Orthorhombic Sn3Ge3Pb4 from first principles

This crystal was derived from Sn3Ge3Si4 (Imm2; itself made from Ge by substitution) by replacing Si by Pb.

How was it computed?
PBE: plane-wave DFT (VASP), gave the structure
PET-OMat-S: machine-learned potential, relaxed for itself
LAK: meta-GGA DFT (VASP), relaxed for itself

Computing times, on virtual CPUs of a shared server
Method | k-points | One run
PBE (VASP) | 7×7×7 | 3 min on 12 CPUs
LAK (VASP) | 7×7×7 | 4.1 min on 12 CPUs
PET-OMat-S | n/a | under 1 s on 1 CPU
One run is the wall time to compute the 10-atom cell from scratch, at fixed geometry with those k-points, plus any analysis of its bands, orbitals and charges, which differs between methods.

The density of states is a broadened average over interpolated bands, and can be 20% or more from the value at the Fermi level itself.

Where are the atoms?
The crystal is orthorhombic (Imm2). Its primitive cell in POSCAR format:
Sn3Ge3Pb4
1.0
0 0 4.5508
4.6053 0 0
-2.3026 16.8833 2.2754
Pb Ge Sn
4 3 3
Direct
0.9579 0.5421 0.0842
0.3975 0.6025 0.2049
0.3406 0.1594 0.3188
0.5534 0.9466 0.8932
0.0052 0.9948 0.9895
0.7414 0.7586 0.5171
0.2026 0.7974 0.5949
0.7858 0.2142 0.4285
0.1582 0.3418 0.6836
0.6074 0.3926 0.7853

What does the calculation predict?
Property | PBE | PET-OMat-S | LAK
Formation energy (eV/atom) | 0.184 | 0.190 | 0.135
Volume per atom (Å³) | 35.38 | 35.24 | 36.74
Density of states at E_F (states/eV per atom) | 0.20 | n/a | 0.19
Highest phonon at Γ (cm⁻¹) | n/a | 203 | n/a

It has no band gap in PBE, and the states at the Fermi level are mainly Pb p and Sn p.

What is known of its stability?
At 0 K, local-orbital PBE in the program CP2K finds no imaginary vibration at the zone centre, though PET-OMat-S finds a vibration that is very soft or unstable. In PBE it is unstable against its elements.